Relaxed structures: Pd3Ni3GeSi2

In Pd3Ni3GeSi2, one Si atom in 6 (next to 3 Ni and 6 Pd) was replaced by Zn, As or Bi. All runs used one cell of 27 atoms, in which the atoms and the lattice relaxed.

Pd3Ni3GeSi2 (P3), relaxed in PBE (VASP):
{"group": "P3", "cell": {"a": 6.231, "c": 3.511}, "sites": [["Ge", "1a", 0, 0, 0.9992], ["Ni", "3d", 0.4168, 0.3338, 0.0002], ["Pd", "3d", 0.0735, 0.352, 0.5001], ["Si", "1b", "1/3", "2/3", 0.9998], ["Si", "1c", "2/3", "1/3", 0.5001]]}

Zn substituting for Si (next to 3 Ni and 6 Pd) in Pd3Ni3GeSi2 (P3), 1 in 6, relaxed in PBE (VASP):
{"group": "R3", "cell": {"a": 10.818, "c": 10.565}, "sites": [["Ge", "9b", 0.0027, 0.667, 0.6667], ["Ni", "9b", 0.1584, 0.4068, 0.6658], ["Ni", "9b", 0.1663, 0.4175, 0.9978], ["Ni", "9b", 0.1696, 0.4173, 0.3357], ["Pd", "9b", 0.0658, 0.8806, 0.4993], ["Pd", "9b", 0.0704, 0.8702, 0.1689], ["Pd", "9b", 0.0705, 0.8733, 0.8325], ["Si", "3a", 0, 0, 0.3243], ["Si", "3a", 0, 0, 0.6742], ["Si", "9b", 0.0031, 0.336, 0.1663], ["Zn", "3a", 0, 0, 0.0024]]}

As substituting for Si (next to 3 Ni and 6 Pd) in Pd3Ni3GeSi2 (P3), 1 in 6, relaxed in PBE (VASP):
{"group": "R3", "cell": {"a": 10.752, "c": 10.72}, "sites": [["As", "3a", 0, 0, 0.3322], ["Ge", "9b", 0.0007, 0.6673, 0.3335], ["Ni", "9b", 0.1651, 0.4184, 0.9987], ["Ni", "9b", 0.1657, 0.4176, 0.6674], ["Ni", "9b", 0.166, 0.418, 0.3338], ["Pd", "9b", 0.0674, 0.8765, 0.8338], ["Pd", "9b", 0.069, 0.8704, 0.5048], ["Pd", "9b", 0.0701, 0.87, 0.1614], ["Si", "3a", 0, 0, 0.001], ["Si", "3a", 0, 0, 0.6669], ["Si", "9b", 0.0015, 0.334, 0.5]]}

Bi substituting for Si (next to 3 Ni and 6 Pd) in Pd3Ni3GeSi2 (P3), 1 in 6, relaxed in PBE (VASP):
{"group": "R3", "cell": {"a": 10.968, "c": 10.642}, "sites": [["Bi", "3a", 0, 0, 0.0008], ["Ge", "9b", 0.0006, 0.6694, 0.0008], ["Ni", "9b", 0.1539, 0.4036, 0.6621], ["Ni", "9b", 0.1667, 0.42, 0.9976], ["Ni", "9b", 0.1704, 0.4201, 0.3382], ["Pd", "9b", 0.066, 0.8804, 0.4998], ["Pd", "9b", 0.0742, 0.8617, 0.1766], ["Pd", "9b", 0.0759, 0.8646, 0.8249], ["Si", "3a", 0, 0, 0.3297], ["Si", "3a", 0, 0, 0.6729], ["Si", "9b", 0.0072, 0.3383, 0.1655]]}
